Relaxed structures: SiGe

Films of SiGe with (0001) faces were cut to different thicknesses. Hydrogen caps every broken bond. Indices refer to the conventional cell of the ordered crystal (R-3m). On the cubic axes of the simpler crystal in which Si and Ge aren't told apart, (0001) is of the type {111}. The in-plane lattice was held at the bulk's, and all atoms relaxed.

The (0001) surface of SiGe (R-3m), 6.4 Å film, hydrogen-capped, relaxed in PBEsol:
6
Lattice="3.922 0 0 -1.961 3.3966 0 0 0 20.056" pbc="T T F"
H 0 2.264 6.542
Ge 0 2.264 8.092
Si 1.961 1.132 8.859
Si 1.961 1.132 11.197
Ge 0 0 11.964
H 0 0 13.514

The (0001) surface of SiGe (R-3m), 12.8 Å film, hydrogen-capped, relaxed in PBEsol:
10
Lattice="3.922 0 0 -1.961 3.3966 0 0 0 26.4495" pbc="T T F"
H 0 2.264 6.543
Ge 0 2.264 8.094
Si 1.961 1.132 8.862
Si 1.961 1.132 11.203
Ge 0 0 11.998
Ge 0 0 14.452
Si 0 2.264 15.246
Si 0 2.264 17.588
Ge 1.961 1.132 18.355
H 1.961 1.132 19.906

The (0001) surface of SiGe (R-3m), 19.2 Å film, hydrogen-capped, relaxed in PBEsol:
14
Lattice="3.922 0 0 -1.961 3.3966 0 0 0 32.8431" pbc="T T F"
H 0 2.264 6.544
Ge 0 2.264 8.095
Si 1.961 1.132 8.863
Si 1.961 1.132 11.205
Ge 0 0 11.999
Ge 0 0 14.455
Si 0 2.264 15.249
Si 0 2.264 17.594
Ge 1.961 1.132 18.388
Ge 1.961 1.132 20.844
Si 0 0 21.638
Si 0 0 23.98
Ge 0 2.264 24.748
H 0 2.264 26.299
